Relaxed structures: Zn3S2Te

One point defect at a time was put into Zn3S2Te: Zn vacancy (next to 2 S and 2 Te); S-on-Te antisite. The perfect cell has 30 atoms. Its lattice was held, and the atoms relaxed.

A neutral Zn vacancy (next to 2 S and 2 Te) in Zn3S2Te (Imm2), 30-atom cell, relaxed in HSE06:
29
Lattice="6.017 -6.0123 -2.8214 6.017 6.0123 -2.8214 8.0227 0 5.6428" pbc="T T T"
Te 9.435 0 -4.265
Te 13.871 0 -4.226
Zn 6.084 -2.152 -2.652
Zn 9.968 -2.15 -2.711
Zn 9.968 2.15 -2.711
Zn 6.084 2.152 -2.652
S 12.029 -2.044 -1.466
S 12.029 2.044 -1.466
S 4.034 -2.042 -1.413
S 4.034 2.042 -1.413
S 8.046 -2.058 -1.329
S 8.046 2.058 -1.329
Zn 12.02 0 -0.414
Zn 3.968 0 -0.193
Zn 8.096 0 -0.148
Zn 11.914 -3.815 0.139
Zn 11.914 3.815 0.139
Zn 8.112 -3.853 0.172
Zn 8.112 3.853 0.172
S 10.022 -4.001 1.446
S 14.005 -3.92 1.385
Te 14.601 0 1.411
S 14.005 3.92 1.385
S 10.022 4.001 1.446
Te 6.018 0 1.452
Te 10.218 0 1.466
Zn 10.047 -2.229 2.883
Zn 10.047 2.229 2.883
Zn 8.028 0 5.193

A neutral Zn vacancy (next to 2 S and 2 Te) in Zn3S2Te (Imm2), 30-atom cell, relaxed in PBEsol:
29
Lattice="5.9403 -5.9366 -2.7842 5.9403 5.9366 -2.7842 7.9203 0 5.5684" pbc="T T T"
Te 9.42 0 -4.251
Te 13.673 0 -4.167
Zn 9.875 -2.11 -2.681
Zn 9.875 2.11 -2.681
Zn 5.988 -2.123 -2.642
Zn 5.988 2.123 -2.642
S 3.977 -2.017 -1.397
S 11.891 -2.014 -1.434
S 3.977 2.017 -1.397
S 11.891 2.014 -1.434
S 7.947 -2.025 -1.342
S 7.947 2.025 -1.342
Zn 12.036 0 -0.332
Zn 3.903 0 -0.205
Zn 7.999 0 -0.174
Zn 11.761 -3.755 0.146
Zn 11.761 3.755 0.146
Zn 8.007 -3.792 0.166
Zn 8.007 3.792 0.166
Te 14.329 0 1.347
S 13.817 -3.884 1.368
Te 5.939 0 1.435
Te 10.103 0 1.434
S 13.817 3.884 1.368
S 9.888 -3.981 1.452
S 9.888 3.981 1.452
Zn 9.902 -2.193 2.854
Zn 9.902 2.193 2.854
Zn 7.761 0 5.209

A neutral Zn vacancy (next to 2 S and 2 Te) in Zn3S2Te (Imm2), 30-atom cell, relaxed in r2SCAN:
29
Lattice="5.9834 -5.9779 -2.8029 5.9834 5.9779 -2.8029 7.9778 0 5.6058" pbc="T T T"
Te 9.453 0 -4.259
Te 13.78 0 -4.203
Zn 9.933 -2.132 -2.691
Zn 9.933 2.132 -2.691
Zn 6.039 -2.142 -2.647
Zn 6.039 2.142 -2.647
S 4.01 -2.033 -1.402
S 11.973 -2.026 -1.448
S 4.01 2.033 -1.402
S 11.973 2.026 -1.448
S 8.002 -2.042 -1.338
S 8.002 2.042 -1.338
Zn 12.065 0 -0.358
Zn 3.938 0 -0.201
Zn 8.055 0 -0.16
Zn 11.85 -3.785 0.14
Zn 11.85 3.785 0.14
Zn 8.062 -3.826 0.165
Zn 8.062 3.826 0.165
S 9.962 -3.976 1.437
S 13.919 -3.907 1.38
Te 5.982 0 1.441
Te 10.173 0 1.447
Te 14.461 0 1.378
S 13.919 3.907 1.38
S 9.962 3.976 1.437
Zn 9.981 -2.207 2.87
Zn 9.981 2.207 2.87
Zn 7.872 0 5.215

A neutral S-on-Te antisite in Zn3S2Te (Imm2), 30-atom cell, relaxed in HSE06:
30
Lattice="6.017 -6.0123 -2.8214 6.017 6.0123 -2.8214 8.0227 0 5.6428" pbc="T T T"
Te 10.051 0 -4.224
Zn 5.991 -2.197 -2.729
Zn 10.005 -2.15 -2.689
Zn 5.991 2.197 -2.729
Zn 10.005 2.15 -2.689
S 12.027 -2.087 -1.409
S 4.034 -2.026 -1.363
S 7.973 -2.017 -1.385
S 4.034 2.026 -1.363
S 7.973 2.017 -1.385
S 12.027 2.087 -1.409
Zn 12.003 0 -0.232
Zn 16.042 0 -0.231
Zn 4.176 0 -0.087
Zn 7.844 0 -0.101
Zn 12.039 -4.01 -0.01
Zn 12.039 4.01 -0.01
Zn 8.019 -3.837 0.116
Zn 8.019 3.837 0.116
S 10.064 -3.984 1.377
S 14.037 -3.99 1.354
Te 2.059 0 1.437
S 6.016 0 1.422
Te 9.975 0 1.414
Te 14.019 0 1.422
S 10.064 3.984 1.377
S 14.037 3.99 1.354
Zn 10.075 -2.166 2.924
Zn 10.075 2.166 2.924
Zn 8.075 0 5.398

A neutral S-on-Te antisite in Zn3S2Te (Imm2), 30-atom cell, relaxed in PBEsol:
30
Lattice="5.9403 -5.9366 -2.7842 5.9403 5.9366 -2.7842 7.9203 0 5.5684" pbc="T T T"
Te 9.926 0 -4.17
Zn 5.913 -2.174 -2.692
Zn 5.913 2.174 -2.692
Zn 9.875 -2.123 -2.649
Zn 9.875 2.123 -2.649
S 11.873 -2.061 -1.39
S 7.869 -1.991 -1.368
S 7.869 1.991 -1.368
S 11.873 2.061 -1.39
S 3.983 -2.001 -1.343
S 3.983 2.001 -1.343
Zn 11.849 0 -0.237
Zn 15.836 0 -0.233
Zn 4.127 0 -0.091
Zn 7.738 0 -0.104
Zn 11.886 -3.962 -0.01
Zn 11.886 3.962 -0.01
Zn 7.917 -3.786 0.119
Zn 7.917 3.786 0.119
S 13.859 -3.939 1.332
S 13.859 3.939 1.332
S 9.937 -3.933 1.358
Te 2.035 0 1.42
S 5.939 0 1.407
Te 9.845 0 1.395
Te 13.838 0 1.407
S 9.937 3.933 1.358
Zn 9.95 -2.141 2.889
Zn 9.95 2.141 2.889
Zn 7.976 0 5.319

A neutral S-on-Te antisite in Zn3S2Te (Imm2), 30-atom cell, relaxed in r2SCAN:
30
Lattice="5.9834 -5.9779 -2.8029 5.9834 5.9779 -2.8029 7.9778 0 5.6058" pbc="T T T"
Te 9.996 0 -4.196
Zn 5.957 -2.186 -2.711
Zn 9.947 -2.139 -2.668
Zn 9.947 2.139 -2.668
Zn 5.957 2.186 -2.711
S 11.959 -2.078 -1.4
S 4.012 -2.015 -1.353
S 7.926 -2.006 -1.376
S 4.012 2.015 -1.353
S 7.926 2.006 -1.376
S 11.959 2.078 -1.4
Zn 11.934 0 -0.236
Zn 15.953 0 -0.232
Zn 4.156 0 -0.089
Zn 7.796 0 -0.104
Zn 11.973 -3.989 -0.01
Zn 11.973 3.989 -0.01
Zn 7.975 -3.814 0.118
Zn 7.975 3.814 0.118
S 13.959 -3.967 1.344
S 13.959 3.967 1.344
S 10.01 -3.961 1.368
Te 2.051 0 1.428
S 5.983 0 1.414
Te 9.916 0 1.403
Te 13.939 0 1.411
S 10.01 3.961 1.368
Zn 10.02 -2.154 2.907
Zn 10.02 2.154 2.907
Zn 8.032 0 5.361
